Relaxed structures: RuGa3

Films of RuGa3 with (100) faces were cut to different thicknesses. Each has the bulk's composition, and bare surfaces. The in-plane lattice was held at the bulk's, and all atoms relaxed.

RuGa3 (P42/mnm), relaxed in LDA (GPAW):
{"group": "P4_2/mnm", "cell": {"a": 6.392, "c": 6.616}, "sites": [["Ga", "4c", 0, 0.5, 0], ["Ga", "8j", 0.1555, 0.1555, 0.2648], ["Ru", "4f", 0.1583, 0.8417, 0.5]]}

The (100) surface of RuGa3 (P42/mnm), 6.4 Å film, relaxed in LDA (GPAW):
16
Lattice="6.3915 0 0 0 6.6157 0 0 0 18.2197" pbc="T T F"
Ga 1.113 1.89 6.585
Ru 5.483 3.308 6.615
Ga 1.113 4.725 6.585
Ga 2.835 0 7.41
Ga 3.234 3.308 7.544
Ga 5.406 1.717 8.432
Ga 5.406 4.899 8.432
Ru 0.977 3.308 8.745
Ru 4.173 0 9.475
Ga 2.21 1.591 9.787
Ga 2.21 5.025 9.787
Ga 0.038 0 10.675
Ga 6.031 3.308 10.81
Ru 2.287 0 11.604
Ga 4.308 1.418 11.635
Ga 4.308 5.198 11.635

The (100) surface of RuGa3 (P42/mnm), 9.6 Å film, relaxed in LDA (GPAW):
24
Lattice="6.3915 0 0 0 6.6157 0 0 0 21.4155" pbc="T T F"
Ru 5.46 3.308 6.694
Ga 0.828 1.372 6.847
Ga 0.828 5.244 6.847
Ga 3.133 3.308 7.249
Ga 3.257 0 7.393
Ga 5.253 1.773 8.542
Ru 1.035 3.308 8.512
Ga 5.253 4.843 8.542
Ru 4.206 0 9.741
Ga 2.229 1.564 9.676
Ga 2.229 5.052 9.676
Ga 0 0 10.708
Ga 0 3.308 10.708
Ru 2.185 0 11.675
Ga 4.163 1.564 11.739
Ga 4.163 5.052 11.739
Ga 1.139 1.773 12.873
Ru 5.357 3.308 12.903
Ga 1.139 4.843 12.873
Ga 3.135 0 14.022
Ga 3.259 3.308 14.166
Ga 5.563 1.372 14.569
Ga 5.563 5.244 14.569
Ru 0.931 3.308 14.721

The (100) surface of RuGa3 (P42/mnm), 12.8 Å film, relaxed in LDA (GPAW):
32
Lattice="6.3915 0 0 0 6.6157 0 0 0 24.6113" pbc="T T F"
Ga 0.947 1.664 6.573
Ru 5.486 3.308 6.624
Ga 0.947 4.952 6.573
Ga 3.217 3.308 7.382
Ga 3.016 0 7.501
Ga 5.337 1.74 8.466
Ga 5.337 4.876 8.466
Ru 1.082 3.308 8.55
Ru 4.22 0 9.71
Ga 2.254 1.592 9.751
Ga 2.254 5.024 9.751
Ga 0.031 0 10.67
Ga 6.387 3.308 10.686
Ru 2.195 0 11.73
Ga 4.213 1.545 11.716
Ga 4.213 5.071 11.716
Ga 1.017 1.763 12.896
Ru 5.391 3.308 12.881
Ga 1.017 4.853 12.896
Ga 3.192 0 13.926
Ga 3.226 3.308 13.942
Ga 5.449 1.716 14.86
Ru 1.024 3.308 14.901
Ga 5.449 4.9 14.86
Ru 4.278 0 16.061
Ga 2.141 1.568 16.145
Ga 2.141 5.047 16.145
Ga 6.211 3.308 17.11
Ga 0.021 0 17.229
Ru 2.29 0 17.988
Ga 4.143 1.644 18.038
Ga 4.143 4.972 18.038

The (100) surface of RuGa3 (P42/mnm), 16.0 Å film, relaxed in LDA (GPAW):
40
Lattice="6.3915 0 0 0 6.6157 0 0 0 27.8071" pbc="T T F"
Ru 5.46 3.308 6.728
Ga 0.813 1.346 6.875
Ga 0.813 5.27 6.875
Ga 3.137 3.308 7.258
Ga 3.235 0 7.396
Ru 1.031 3.308 8.496
Ga 5.244 1.77 8.568
Ga 5.244 4.846 8.568
Ga 2.197 1.545 9.684
Ga 2.197 5.07 9.684
Ru 4.174 0 9.752
Ga 6.381 0 10.701
Ga 0.125 3.308 10.728
Ru 2.156 0 11.734
Ga 4.167 1.567 11.712
Ga 4.167 5.049 11.712
Ga 0.992 1.74 12.937
Ru 5.386 3.308 12.872
Ga 0.992 4.875 12.937
Ga 3.196 0 13.904
Ga 3.196 3.308 13.904
Ga 5.4 1.74 14.87
Ru 1.006 3.308 14.935
Ga 5.4 4.875 14.87
Ru 4.236 0 16.073
Ga 2.225 1.567 16.095
Ga 2.225 5.049 16.095
Ga 0.01 0 17.106
Ga 6.266 3.308 17.079
Ru 2.218 0 18.055
Ga 4.194 1.545 18.123
Ga 4.194 5.07 18.123
Ga 1.148 1.77 19.239
Ga 1.148 4.846 19.239
Ru 5.36 3.308 19.311
Ga 3.157 0 20.411
Ga 3.255 3.308 20.549
Ga 5.579 1.346 20.932
Ga 5.579 5.27 20.932
Ru 0.931 3.308 21.079
